Relaxed structures: Nb2Ru

Films of Nb2Ru with (11-20) faces were cut to different thicknesses. Each has the bulk's composition, and bare surfaces. Indices refer to the conventional cell of the ordered crystal (P-3m1). On the cubic axes of the simpler crystal in which Nb and Ru aren't told apart, (11-20) is of the type {110}. The in-plane lattice was held at the bulk's, and all atoms relaxed.

The (11-20) surface of Nb2Ru (P-3m1), 4.5 Å film, relaxed in r2SCAN:
12
Lattice="5.5302 0 0 0 7.8412 0 0 0 15.248" pbc="T T F"
Nb 0 3.921 6.415
Nb 2.765 3.921 6.454
Nb 4.59 1.266 6.553
Nb 0.94 6.575 6.553
Ru 1.784 1.295 6.778
Ru 3.746 6.546 6.778
Ru 3.746 2.626 8.47
Ru 1.784 5.215 8.47
Nb 0.94 2.655 8.695
Nb 4.59 5.186 8.695
Nb 0 0 8.833
Nb 2.765 0 8.794

The (11-20) surface of Nb2Ru (P-3m1), 4.5 Å film, relaxed in PBEsol:
12
Lattice="5.4848 0 0 0 7.7873 0 0 0 15.248" pbc="T T F"
Nb 0 3.894 6.449
Nb 2.742 3.894 6.467
Nb 4.555 1.255 6.565
Nb 0.93 6.532 6.565
Ru 1.787 1.277 6.768
Ru 3.698 6.51 6.768
Ru 3.698 2.616 8.48
Ru 1.787 5.171 8.48
Nb 0.93 2.639 8.683
Nb 4.555 5.149 8.683
Nb 0 0 8.799
Nb 2.742 0 8.781

The (11-20) surface of Nb2Ru (P-3m1), 6.7 Å film, relaxed in r2SCAN:
18
Lattice="5.5302 0 0 0 7.8412 0 0 0 17.496" pbc="T T F"
Nb 0 3.921 6.402
Nb 4.574 1.254 6.494
Nb 2.765 3.921 6.513
Nb 0.957 6.587 6.494
Ru 1.809 1.329 6.694
Ru 3.721 6.512 6.694
Nb 0 0 8.748
Nb 2.765 0 8.748
Nb 0.932 2.631 8.748
Ru 3.75 2.655 8.748
Ru 1.78 5.186 8.748
Nb 4.598 5.21 8.748
Ru 1.809 1.329 10.802
Ru 3.721 6.512 10.802
Nb 4.574 1.254 11.002
Nb 2.765 3.921 10.983
Nb 0.957 6.587 11.002
Nb 0 3.921 11.094

The (11-20) surface of Nb2Ru (P-3m1), 6.7 Å film, relaxed in PBEsol:
18
Lattice="5.4848 0 0 0 7.7873 0 0 0 17.496" pbc="T T F"
Nb 0 3.894 6.43
Nb 4.535 1.251 6.516
Nb 2.742 3.894 6.533
Nb 0.949 6.536 6.516
Ru 1.794 1.315 6.697
Ru 3.691 6.472 6.697
Nb 0 0 8.748
Nb 2.742 0 8.748
Nb 0.928 2.617 8.748
Ru 3.72 2.634 8.748
Ru 1.765 5.154 8.748
Nb 4.557 5.17 8.748
Ru 1.794 1.315 10.799
Ru 3.691 6.472 10.799
Nb 4.535 1.251 10.98
Nb 2.742 3.894 10.963
Nb 0.949 6.536 10.98
Nb 0 3.894 11.066

The (11-20) surface of Nb2Ru (P-3m1), 9.0 Å film, relaxed in r2SCAN:
24
Lattice="5.5302 0 0 0 7.8412 0 0 0 19.744" pbc="T T F"
Nb 0 3.921 6.448
Nb 4.585 1.258 6.489
Nb 2.765 3.921 6.525
Nb 0.945 6.583 6.489
Ru 1.822 1.296 6.677
Ru 3.708 6.546 6.677
Nb 2.765 0 8.738
Nb 0.922 2.623 8.706
Ru 3.699 2.628 8.727
Ru 1.831 5.213 8.727
Nb 4.609 5.219 8.706
Nb 0 0 8.755
Ru 1.831 1.293 11.017
Nb 4.609 1.298 11.038
Nb 0 3.921 10.989
Nb 2.765 3.921 11.006
Nb 0.922 6.543 11.038
Ru 3.699 6.549 11.017
Ru 3.708 2.625 13.067
Ru 1.822 5.216 13.067
Nb 2.765 0 13.219
Nb 0 0 13.296
Nb 0.945 2.662 13.255
Nb 4.585 5.179 13.255

The (11-20) surface of Nb2Ru (P-3m1), 9.0 Å film, relaxed in PBEsol:
24
Lattice="5.4848 0 0 0 7.7873 0 0 0 19.744" pbc="T T F"
Nb 4.549 1.257 6.519
Nb 0 3.894 6.48
Nb 0.936 6.531 6.519
Nb 2.742 3.894 6.555
Ru 1.805 1.285 6.687
Ru 3.68 6.502 6.687
Nb 2.742 0 8.744
Nb 0.915 2.606 8.718
Ru 3.671 2.609 8.734
Ru 1.814 5.178 8.734
Nb 4.569 5.181 8.718
Nb 0 0 8.763
Ru 1.814 1.285 11.01
Nb 4.569 1.288 11.026
Nb 0 3.894 10.981
Nb 2.742 3.894 11
Nb 0.915 6.5 11.026
Ru 3.671 6.502 11.01
Ru 3.68 2.609 13.057
Ru 1.805 5.178 13.057
Nb 2.742 0 13.189
Nb 0.936 2.637 13.225
Nb 4.549 5.15 13.225
Nb 0 0 13.264
